Relaxed structures: Sr2NiMoO6

Shear strain was applied to Sr2NiMoO6 between [001] and [110]. The strain is the decrease of the right angle between them, in hundredths of a radian. Only the atoms relaxed in the strained cells.

Sr2NiMoO6 (Fm-3m), +1.5% shear strain between [001] and [110], spin-polarized, relaxed in PBEsol (VASP):
{"group": "C2/m", "cell": {"a": 9.502, "b": 5.525, "c": 5.525, "beta": 124.69}, "sites": [["Mo", "2d", 0, 0.5, 0.5], ["Ni", "2a", 0, 0, 0], ["O", "4i", 0.2445, 0.5, 0.7427], ["O", "8j", 0.0004, 0.2555, 0.2559], ["Sr", "4i", 0.25, 0, 0.7509]]}

Sr2NiMoO6 (Fm-3m), +3% shear strain between [001] and [110], spin-polarized, relaxed in PBEsol (VASP):
{"group": "C2/m", "cell": {"a": 9.434, "b": 5.525, "c": 5.526, "beta": 124.11}, "sites": [["Mo", "2d", 0, 0.5, 0.5], ["Ni", "2a", 0, 0, 0], ["O", "4i", 0.2445, 0.5, 0.7415], ["O", "8j", 0.0011, 0.2555, 0.2566], ["Sr", "4i", 0.2499, 0, 0.7518]]}

Sr2NiMoO6 (Fm-3m), +4.5% shear strain between [001] and [110], spin-polarized, relaxed in PBEsol (VASP):
{"group": "C2/m", "cell": {"a": 9.367, "b": 5.525, "c": 5.526, "beta": 123.54}, "sites": [["Mo", "2d", 0, 0.5, 0.5], ["Ni", "2a", 0, 0, 0], ["O", "4i", 0.2445, 0.5, 0.7397], ["O", "8j", 0.0015, 0.2555, 0.2569], ["Sr", "4i", 0.2498, 0, 0.7526]]}
